Monoclinic KHf2PbSe6 from first principles

KHf2PbSe6 was derived from NaTi2PbO6 (C2/c) by replacing Na by K, then replacing Ti by Hf, then replacing O by Se.

r2SCAN: meta-GGA DFT (VASP), gave the structure
HSE06: hybrid DFT (VASP), at the r2SCAN geometry
PBEsol: plane-wave DFT (VASP), relaxed for itself

Computing times, on virtual CPUs of a shared Intel Xeon server
Method | k-points | One run
r2SCAN (VASP) | 4×4×5 | not given
r2SCAN (GPAW) | 4×4×5 | 98 min on 8 CPUs
PBEsol (VASP) | 4×4×5 | not given
HSE06 (VASP) | 4×4×6 | not given
One run is the wall time to compute the 20-atom cell from scratch, at fixed geometry with those k-points, plus any analysis of its bands, orbitals and charges, which differs between methods. HSE06 (VASP) takes its exact exchange from every second k-point along each axis.

An atom moved by 0.9 Å as the cell relaxed, so its bonds may not be those that it was built with. The cell's proportions changed by 31% as it relaxed. A machine-learned potential finds that this structure, once disturbed, distorts and gains at least 9 meV per atom. HSE06 tends to make a metal's bands too wide and its moments too large, so a GGA is often nearer to measurement. The density of states is a broadened average over interpolated bands, and can be 20% or more from the value at the Fermi level itself.

{"space_group": "C2/c (No. 15)", "abc_angstrom": [16.046, 12.439, 6.352], "angles": [90, 113.18, 90], "sites": [["Se", "8f", 0.1386, 0.5705, 0.026], ["Se", "8f", 0.1577, 0.2634, 0.0751], ["Se", "8f", 0.1302, 0.0184, 0.6502], ["K", "4e", 0, 0.1872, 0.25], ["Hf", "8f", 0.2506, 0.0933, 0.0418], ["Pb", "4e", 0, 0.5977, 0.25]]}

Property | Method and value
Formation energy (eV/atom) | r2SCAN gives −1.183, PBEsol gives −0.985
Volume per atom (Å³) | r2SCAN gives 29.14, PBEsol gives 27.99
Density of states within 0.4 eV of E_F (states/eV per atom) | r2SCAN gives 0.28, HSE06 gives 0.10, PBEsol gives 0.21

It has no band gap in r2SCAN, and the states at the Fermi level are mainly Se p. It has none in HSE06 either. The machine-learned potential MACE-MPA-0 has no result, as it relaxes the crystal to another structure.